Tetragonal Nb8Fe from first principles

Nb8Fe was derived from Nb8Ru (I4/mmm) by replacing Ru by Fe.

We optimised the atoms and lattice with plane-wave r2SCAN in VASP, keeping the symmetry. For comparison we relaxed it with PBEsol (GPAW) and the machine-learned potential PET-OMat-S.

Computing times, on virtual CPUs of a shared Intel Xeon server
Method | k-points | One run
r2SCAN (VASP) | 10×10×10 | not given
PBEsol (GPAW) | 10×10×10 | 6 min on 8 CPUs
PET-OMat-S | n/a | under 1 s on 1 CPU
One run is the wall time to compute the 9-atom cell from scratch, at fixed geometry with those k-points, plus any analysis of its bands, orbitals and charges, which differs between methods.

The properties listed below are for a state with no moment on Fe. The density of states is a broadened average over interpolated bands, and can be 20% or more from the value at the Fermi level itself.

data_Nb8Fe
_symmetry_space_group_name_H-M 'I4/mmm'
_symmetry_Int_Tables_number 139
_cell_length_a 9.707
_cell_length_b 9.707
_cell_length_c 3.259
_cell_angle_alpha 90
_cell_angle_beta 90
_cell_angle_gamma 90
loop_
_atom_site_label
_atom_site_fract_x
_atom_site_fract_y
_atom_site_fract_z
Nb1 0.3405 0.3405 0
Nb2 0 0.3291 0
Fe1 0 0 0

Property | r2SCAN | PBEsol | PET-OMat-S
Formation energy (eV/atom) | 0.043 | −0.023 | 0.001
Volume per atom (Å³) | 17.06 | 16.58 | 17.47
Bulk modulus (GPa) | n/a | n/a | 179
Density of states at E_F (states/eV per atom) | 0.94 | 0.94 | n/a

It has no band gap in r2SCAN, and the states at the Fermi level are mainly Nb d.

At 0 K, PET-OMat-S finds no imaginary vibration in a supercell of 36 atoms. In r2SCAN it is unstable against its elements.